Relaxed structures: Bi2CoNiO6

In Bi2CoNiO6, every Bi atom was replaced by Sc, As, Y or Sb. Each began in the structure of Bi2CoNiO6, and the atoms and the lattice relaxed within its symmetry.

Bi2CoNiO6 (P4mm), spin-polarized, unstable to distortion according to a learned potential, relaxed in PBEsol (VASP):
{"group": "P4mm", "cell": {"a": 3.681, "c": 8.378}, "sites": [["Bi", "1a", 0, 0, 0.0262], ["Bi", "1a", 0, 0, 0.5248], ["Co", "1b", 0.5, 0.5, 0.3146], ["Ni", "1b", 0.5, 0.5, 0.8037], ["O", "1b", 0.5, 0.5, 0.0977], ["O", "1b", 0.5, 0.5, 0.569], ["O", "2c", 0, 0.5, 0.3517], ["O", "2c", 0, 0.5, 0.8522]]}

Y2CoNiO6 (P4mm), held on the lattice of Bi2CoNiO6, spin-polarized, relaxed in PBEsol (VASP):
{"group": "P4mm", "cell": {"a": 3.682, "c": 8.379}, "sites": [["Co", "1b", 0.5, 0.5, 0.3156], ["Ni", "1b", 0.5, 0.5, 0.8092], ["O", "1b", 0.5, 0.5, 0.0946], ["O", "1b", 0.5, 0.5, 0.5741], ["O", "2c", 0, 0.5, 0.3521], ["O", "2c", 0, 0.5, 0.8537], ["Y", "1a", 0, 0, 0.0201], ["Y", "1a", 0, 0, 0.5185]]}
